Relaxed structures: Ga2AlBi3

Films of Ga2AlBi3 with (100) faces were cut to different thicknesses. Each has the bulk's composition, and bare surfaces. Indices refer to the conventional cell of the ordered crystal (I-4m2). On the cubic axes of the simpler crystal in which Al and Ga aren't told apart, (100) is of the type {110}. The in-plane lattice was held at the bulk's, and all atoms relaxed.

The (100) surface of Ga2AlBi3 (I-4m2), 4.5 Å film, relaxed in PBEsol (GPAW):
12
Lattice="4.4825 0 0 0 18.9686 0 0 0 15.2427" pbc="T T F"
Bi 2.241 6.494 6.07
Bi 2.241 12.979 6.09
Bi 2.241 0.246 6.386
Ga 0 7.609 7.177
Al 0 13.993 7.315
Ga 0 1.358 7.5
Ga 2.241 10.842 7.743
Al 2.241 4.509 7.927
Ga 2.241 17.094 8.066
Bi 0 9.731 8.856
Bi 0 3.495 9.152
Bi 0 15.979 9.173

The (100) surface of Ga2AlBi3 (I-4m2), 6.7 Å film, relaxed in PBEsol (GPAW):
18
Lattice="4.4825 0 0 0 18.9686 0 0 0 17.4854" pbc="T T F"
Bi 2.241 6.261 6.225
Bi 2.241 12.579 6.215
Bi 2.241 18.916 6.229
Ga 0 1.326 6.991
Ga 0 7.607 7.051
Al 0 13.908 7.108
Bi 0 3.418 8.743
Al 2.241 5.122 8.743
Bi 0 9.752 8.743
Ga 2.241 11.518 8.743
Bi 0 16.113 8.743
Ga 2.241 17.829 8.743
Ga 0 7.607 10.435
Al 0 13.908 10.377
Ga 0 1.326 10.494
Bi 2.241 6.261 11.261
Bi 2.241 12.579 11.27
Bi 2.241 18.916 11.256

The (100) surface of Ga2AlBi3 (I-4m2), 9.0 Å film, relaxed in PBEsol (GPAW):
24
Lattice="4.4825 0 0 0 18.9686 0 0 0 19.7281" pbc="T T F"
Bi 2.241 6.299 6.178
Bi 2.241 12.578 6.179
Bi 2.241 18.954 6.199
Ga 0 1.269 7.093
Ga 0 7.563 7.102
Al 0 13.858 7.115
Al 2.241 4.955 8.59
Ga 2.241 11.248 8.588
Ga 2.241 17.59 8.582
Bi 0 9.649 8.85
Bi 0 15.989 8.828
Bi 0 3.343 8.851
Bi 2.241 0.165 10.879
Bi 2.241 6.505 10.9
Bi 2.241 12.827 10.877
Ga 0 1.764 11.14
Ga 0 8.106 11.146
Al 0 14.44 11.138
Al 2.241 4.374 12.613
Ga 2.241 10.753 12.635
Ga 2.241 17.047 12.626
Bi 0 3.094 13.549
Bi 0 9.47 13.53
Bi 0 15.783 13.55
